Crystal record: Ta3MoW4B4 (Amm2)

Ta3MoW4B4 was modelled from W2B (I4/mcm) by making a 1 + 1 superlattice of W and Mo (001) planes, then replacing Mo by Ta, then replacing 25% of the Ta by Mo in an ordered pattern.

Method
Our DFT code relaxed the cell in r2SCAN, with our DFT code's soft PAW datasets, plane waves to 500 eV, Gaussian smearing of 0.1 eV. That geometry also served for the hybrid HSE06 (our DFT code) and the hybrid HSE12s+SOC (our DFT code).

Computing times, on virtual CPUs of a shared AMD EPYC server
Method | k-points | One run
r2SCAN (our DFT code) | 6×5×5 | 82 s on 1 CPU
r2SCAN (GPAW) | 6×5×5 | not given
r2SCAN+SOC (our DFT code) | 6×5×5 | 1.9 min on 2 CPUs
HSE06 (our DFT code) | 6×5×5 | 1.8 min on 4 CPUs
HSE12s+SOC (our DFT code) | 6×5×5 | 5.6 min on 16 CPUs
One run is the wall time to compute the 12-atom cell from scratch, at fixed geometry with those k-points, plus any analysis of its bands, orbitals and charges, which differs between methods.

HSE06 tends to make a metal's bands too wide and its moments too large, so a GGA is often nearer to measurement. HSE12s+SOC tends to make a metal's bands too wide and its moments too large, so a GGA is often nearer to measurement. HSE12s is a refit of the screened hybrid HSE06, with more exact exchange of half the range. The density of states is a broadened average over interpolated bands, and can be 20% or more from the value at the Fermi level itself.

Structure
data_Ta3MoW4B4
_symmetry_space_group_name_H-M 'Amm2'
_symmetry_Int_Tables_number 38
_cell_length_a 4.837
_cell_length_b 7.96
_cell_length_c 7.941
_cell_angle_alpha 90
_cell_angle_beta 90
_cell_angle_gamma 90
loop_
_atom_site_label
_atom_site_fract_x
_atom_site_fract_y
_atom_site_fract_z
B1 0.2821 0.2501 0.2505
Mo1 0 0 0.322
W1 0.5 0 0.8342
Ta1 0 0 0.6693
W2 0.5 0 0.1713
Ta2 0 0.3256 0.4995
W3 0.5 0.3323 0.0012

Properties
Property | Method and value
Formation energy (eV/atom) | r2SCAN gives −0.438
Volume per atom (Å³) | r2SCAN gives 12.74
Density of states within 0.4 eV of E_F (states/eV per atom) | r2SCAN gives 0.39, HSE06 gives 0.32, HSE12s+SOC gives 0.28

It has no band gap in r2SCAN, and the states at the Fermi level are mainly W d and Ta d. It has none in HSE06 or HSE12s+SOC either.

Stability
At 0 K, the machine-learned potential PET-OMat-S finds no imaginary vibration in a supercell of 24 atoms. Its r2SCAN energy of mixing from TaWB and MoWB in the P4/mbm structure is −7 meV/atom.